Crystal record: AgCo2Al2 (R3m)

This crystal was built from AgCu2Al2 (R3m; itself made from Cu by substitution) by replacing Cu by Co.

Quantum ESPRESSO relaxed the cell in PBE, with GBRV 1.5 ultrasoft PBE pseudopotentials, cutoffs of 50 Ry for the orbitals and 400 Ry for the density, and Gaussian smearing of 0.1 eV. A copy was also relaxed with the machine-learned potential MACE-MPA-0.

Computing times, on virtual CPUs of a shared server
Method | k-points | One run
PBE (Quantum ESPRESSO) | 14×14×14 | 4 min on 16 CPUs
MACE-MPA-0 | n/a | under 1 s on 1 CPU
One run is the wall time to compute the 5-atom cell from scratch, at fixed geometry with those k-points, plus any analysis of its bands, orbitals and charges, which differs between methods.

The density of states is a broadened average over interpolated bands, and can be 20% or more from the value at the Fermi level itself. The spins were started parallel, and another order may lie lower.

Formation energy (eV/atom): PBE gives −0.038, MACE-MPA-0 gives −0.055
Spin moment per atom (μB): PBE gives 0.36
Volume per atom (Å³): PBE gives 13.64, MACE-MPA-0 gives 13.54
Bulk modulus (GPa): MACE-MPA-0 gives 118
Density of states at E_F (states/eV per atom): PBE gives 0.83

It has no band gap in PBE, and the states at the Fermi level are mainly Co d. In VASP, PBE gives a density of states at E_F of 0.76 states/eV per atom.

At 0 K, MACE-MPA-0 finds it unstable, with imaginary vibration in a supercell of 80 atoms (down to 93i cm⁻¹).

The crystal is trigonal (R3m). Its primitive cell in extended XYZ format, in Å:
5
Lattice="-1.3779 2.3866 0 -2.7558 0 0 0 -1.591 10.3674" pbc="T T T"
Al -1.378 -0.796 8.385
Al -2.756 1.591 1.799
Co -1.378 0.796 10.3
Co -2.756 0 6.446
Ag -1.378 0.796 4.172